Relaxed structures: Pd4S

A uniaxial stress strained Pd4S along [100]. Positive strain is tensile. The atoms and the rest of the lattice relaxed, so that the only stress is the imposed one.

Pd4S (P-421c), relaxed in r2SCAN+SOC:
{"group": "P-42_1c", "cell": {"a": 5.149, "c": 5.619}, "sites": [["Pd", "8e", 0.148, 0.2677, 0.3424], ["S", "2a", 0, 0, 0]]}

Pd4S (P-421c), relaxed in HSE03:
{"group": "P-42_1c", "cell": {"a": 5.123, "c": 5.656}, "sites": [["Pd", "8e", 0.1553, 0.2707, 0.3443], ["S", "2a", 0, 0, 0]]}

Pd4S (P-421c), +1.2% uniaxial strain along [100], relaxed in r2SCAN:
{"group": "P2_12_12", "cell": {"a": 5.136, "b": 5.211, "c": 5.584}, "sites": [["Pd", "4c", 0.1486, 0.7316, 0.0915], ["Pd", "4c", 0.2328, 0.6473, 0.5919], ["S", "2a", 0, 0, 0.7487]]}

Pd4S (P-421c), +1.2% uniaxial strain along [100], relaxed in PBEsol:
{"group": "P2_12_12", "cell": {"a": 5.086, "b": 5.162, "c": 5.513}, "sites": [["Pd", "4c", 0.1456, 0.7324, 0.0916], ["Pd", "4c", 0.2329, 0.6448, 0.5917], ["S", "2a", 0, 0, 0.7492]]}

Pd4S (P-421c), +1.2% uniaxial strain along [100], relaxed in r2SCAN+SOC:
{"group": "P2_12_12", "cell": {"a": 5.135, "b": 5.211, "c": 5.587}, "sites": [["Pd", "4c", 0.1484, 0.7315, 0.0916], ["Pd", "4c", 0.2329, 0.6471, 0.5921], ["S", "2a", 0, 0, 0.7487]]}

Pd4S (P-421c), +2.4% uniaxial strain along [100], relaxed in r2SCAN:
{"group": "P2_12_12", "cell": {"a": 5.121, "b": 5.273, "c": 5.556}, "sites": [["Pd", "4c", 0.1491, 0.7308, 0.0909], ["Pd", "4c", 0.2332, 0.6465, 0.5917], ["S", "2a", 0, 0, 0.7477]]}

Pd4S (P-421c), +2.4% uniaxial strain along [100], relaxed in PBEsol:
{"group": "P2_12_12", "cell": {"a": 5.072, "b": 5.223, "c": 5.485}, "sites": [["Pd", "4c", 0.1458, 0.732, 0.0911], ["Pd", "4c", 0.233, 0.6441, 0.5914], ["S", "2a", 0, 0, 0.7487]]}

Pd4S (P-421c), +2.4% uniaxial strain along [100], relaxed in r2SCAN+SOC:
{"group": "P2_12_12", "cell": {"a": 5.119, "b": 5.273, "c": 5.559}, "sites": [["Pd", "4c", 0.149, 0.7307, 0.091], ["Pd", "4c", 0.2333, 0.6463, 0.5919], ["S", "2a", 0, 0, 0.7476]]}

Pd4S (P-421c), +3.6% uniaxial strain along [100], relaxed in r2SCAN:
{"group": "P2_12_12", "cell": {"a": 5.105, "b": 5.335, "c": 5.53}, "sites": [["Pd", "4c", 0.1497, 0.7301, 0.0904], ["Pd", "4c", 0.2335, 0.6458, 0.5916], ["S", "2a", 0, 0, 0.7469]]}

Pd4S (P-421c), +3.6% uniaxial strain along [100], relaxed in PBEsol:
{"group": "P2_12_12", "cell": {"a": 5.057, "b": 5.284, "c": 5.459}, "sites": [["Pd", "4c", 0.1461, 0.7317, 0.0907], ["Pd", "4c", 0.233, 0.6434, 0.5911], ["S", "2a", 0, 0, 0.7483]]}

Pd4S (P-421c), +3.6% uniaxial strain along [100], relaxed in r2SCAN+SOC:
{"group": "P2_12_12", "cell": {"a": 5.103, "b": 5.334, "c": 5.534}, "sites": [["Pd", "4c", 0.1495, 0.7299, 0.0906], ["Pd", "4c", 0.2336, 0.6456, 0.5919], ["S", "2a", 0, 0, 0.7468]]}

Pd4S (P-421c), +3.6% uniaxial strain along [100], relaxed in HSE06:
{"group": "P2_12_12", "cell": {"a": 5.033, "b": 5.3, "c": 5.638}, "sites": [["Pd", "4c", 0.1676, 0.7168, 0.0951], ["Pd", "4c", 0.2367, 0.6505, 0.5989], ["S", "2a", 0, 0, 0.7307]]}

Pd4S (P-421c), +3.6% uniaxial strain along [100], relaxed in HSE03:
{"group": "P2_12_12", "cell": {"a": 5.042, "b": 5.307, "c": 5.631}, "sites": [["Pd", "4c", 0.1663, 0.7177, 0.0947], ["Pd", "4c", 0.2364, 0.6504, 0.5984], ["S", "2a", 0, 0, 0.7323]]}

Pd4S (P-421c), +3.6% uniaxial strain along [100], other dimensions held, relaxed in r2SCAN:
{"group": "P2_12_12", "cell": {"a": 5.15, "b": 5.335, "c": 5.616}, "sites": [["Pd", "4c", 0.1538, 0.7288, 0.0906], ["Pd", "4c", 0.2344, 0.6488, 0.5923], ["S", "2a", 0, 0, 0.7454]]}

Pd4S (P-421c), +3.6% uniaxial strain along [100], other dimensions held, relaxed in PBEsol:
{"group": "P2_12_12", "cell": {"a": 5.1, "b": 5.284, "c": 5.544}, "sites": [["Pd", "4c", 0.1493, 0.7316, 0.0909], ["Pd", "4c", 0.2338, 0.6462, 0.5915], ["S", "2a", 0, 0, 0.7476]]}

Pd4S (P-421c), +3.6% uniaxial strain along [100], other dimensions held, relaxed in r2SCAN+SOC:
{"group": "P2_12_12", "cell": {"a": 5.149, "b": 5.334, "c": 5.619}, "sites": [["Pd", "4c", 0.1536, 0.7287, 0.0908], ["Pd", "4c", 0.2345, 0.6485, 0.5925], ["S", "2a", 0, 0, 0.7454]]}
